Computed properties of Ti2Pt3S5Se5 (P3m1)

The starting structure is that of PtSe2 (P-3m1), with 1/2 of the Se replaced by S and 2/5 of the Pt replaced by Ti in one ordered arrangement.

How was it computed?
VASP relaxed the cell in r2SCAN+D3(BJ), with PBE PAW potentials (S, Ti_sv, Se, Pt), a 500 eV cutoff, Gaussian smearing of 0.1 eV. A copy was also relaxed with rev-vdW-DF2 (VASP).

Computing times, on virtual CPUs of a shared Intel Xeon server
Method | k-points | One run
r2SCAN+D3(BJ) (VASP) | 11×11×1 | not given
r2SCAN+D3(BJ) (GPAW) | 11×11×1 | 4.7 min on 6 CPUs
rev-vdW-DF2 (VASP) | 11×11×1 | not given
MS-B86bl (VASP) | 11×11×1 | not given
LAK (VASP) | 11×11×1 | not given
HSE06+D3(BJ) (VASP) | 10×10×1 | not given
One run is the wall time to compute the 15-atom cell from scratch, at fixed geometry with those k-points, plus any analysis of its bands, orbitals and charges, which differs between methods. HSE06+D3(BJ) (VASP) takes its exact exchange from every second k-point along each axis.

The formation energy's elemental references include the S8 molecule. The density of states is a broadened average over interpolated bands, and can be 20% or more from the value at the Fermi level itself.

Where are the atoms?
The crystal is trigonal (P3m1). Its primitive cell in extended XYZ format, in Å:
15
Lattice="3.5744 0 0 -1.7872 3.0955 0 0 0 27.6365" pbc="T T T"
S 0 2.064 1.047
S 1.787 1.032 15.422
S 1.787 1.032 20.821
S 1.787 1.032 26.007
S 0 2.064 23.244
Ti 0 0 27.348
Ti 0 0 5.49
Se 1.787 1.032 3.984
Se 1.787 1.032 9.959
Se 0 2.064 6.999
Se 0 2.064 12.724
Se 0 2.064 18.018
Pt 0 0 11.348
Pt 0 0 16.651
Pt 0 0 22.029

What does the calculation predict?
Formation energy (eV/atom): r2SCAN+D3(BJ) gives −0.841, rev-vdW-DF2 gives −0.755
Volume per atom (Å³): r2SCAN+D3(BJ) gives 20.39, rev-vdW-DF2 gives 20.09
Density of states within 0.4 eV of E_F (states/eV per atom): r2SCAN+D3(BJ) gives 0.23, rev-vdW-DF2 gives 0.32

It has no band gap in r2SCAN+D3(BJ). The tight-binding model GFN1-xTB disagrees on the density of states within 0.4 eV of E_F, giving 1.06 states/eV per atom.